Relaxed structures: SrPbSe2

One point defect at a time was put into SrPbSe2: Cu interstitial; O interstitial. The perfect cell has 28 atoms. Its lattice was held, and the atoms relaxed.

A neutral Cu interstitial in SrPbSe2 (R-3m), 28-atom cell, relaxed in r2SCAN (VASP):
{"group": "R3", "cell": {"a": 11.668, "c": 21.658}, "sites": [["Cu", "3a", 0, 0, 0.5639], ["Pb", "3a", 0, 0, 0.9321], ["Pb", "9b", 0.0564, 0.7941, 0.6014], ["Pb", "9b", 0.1363, 0.4286, 0.9296], ["Se", "3a", 0, 0, 0.1833], ["Se", "3a", 0, 0, 0.6794], ["Se", "9b", 0.0453, 0.8069, 0.3462], ["Se", "9b", 0.0506, 0.8157, 0.8469], ["Se", "9b", 0.1433, 0.4319, 0.6837], ["Se", "9b", 0.1536, 0.4411, 0.1821], ["Sr", "3a", 0, 0, 0.422], ["Sr", "9b", 0.0475, 0.8086, 0.1004], ["Sr", "9b", 0.1431, 0.4256, 0.4304]]}

A neutral Cu interstitial in SrPbSe2 (R-3m), 28-atom cell, relaxed in PBEsol (Quantum ESPRESSO):
{"group": "R3", "cell": {"a": 11.512, "c": 21.402}, "sites": [["Cu", "3a", 0, 0, 0.9815], ["Pb", "3a", 0, 0, 0.351], ["Pb", "9b", 0.0572, 0.7948, 0.02], ["Pb", "9b", 0.1364, 0.4282, 0.3487], ["Se", "3a", 0, 0, 0.0975], ["Se", "3a", 0, 0, 0.6023], ["Se", "9b", 0.0438, 0.8061, 0.7649], ["Se", "9b", 0.0518, 0.8171, 0.2654], ["Se", "9b", 0.1428, 0.4324, 0.1028], ["Se", "9b", 0.1544, 0.4419, 0.6009], ["Sr", "3a", 0, 0, 0.8404], ["Sr", "9b", 0.0468, 0.8083, 0.5195], ["Sr", "9b", 0.1436, 0.4251, 0.8489]]}

A neutral O interstitial in SrPbSe2 (R-3m), 28-atom cell, relaxed in r2SCAN (VASP):
{"group": "R3", "cell": {"a": 11.668, "c": 21.658}, "sites": [["O", "3a", 0, 0, 0.4631], ["Pb", "3a", 0, 0, 0.6467], ["Pb", "9b", 0.0476, 0.7936, 0.3088], ["Pb", "9b", 0.1391, 0.4299, 0.6458], ["Se", "3a", 0, 0, 0.378], ["Se", "3a", 0, 0, 0.8968], ["Se", "9b", 0.0455, 0.8071, 0.0635], ["Se", "9b", 0.0556, 0.8097, 0.5633], ["Se", "9b", 0.1392, 0.4284, 0.8951], ["Se", "9b", 0.1457, 0.4278, 0.3952], ["Sr", "3a", 0, 0, 0.1465], ["Sr", "9b", 0.0513, 0.8137, 0.8125], ["Sr", "9b", 0.1518, 0.4372, 0.1447]]}

A neutral O interstitial in SrPbSe2 (R-3m), 28-atom cell, relaxed in PBEsol (Quantum ESPRESSO):
{"group": "R3", "cell": {"a": 11.512, "c": 21.402}, "sites": [["O", "3a", 0, 0, 0.6064], ["Pb", "3a", 0, 0, 0.789], ["Pb", "9b", 0.0477, 0.7939, 0.4514], ["Pb", "9b", 0.1395, 0.43, 0.7891], ["Se", "3a", 0, 0, 0.0398], ["Se", "3a", 0, 0, 0.5201], ["Se", "9b", 0.0448, 0.8071, 0.2064], ["Se", "9b", 0.0565, 0.8109, 0.7058], ["Se", "9b", 0.1395, 0.4289, 0.0382], ["Se", "9b", 0.1454, 0.4276, 0.5382], ["Sr", "3a", 0, 0, 0.2895], ["Sr", "9b", 0.0511, 0.8138, 0.9555], ["Sr", "9b", 0.152, 0.4368, 0.2872]]}
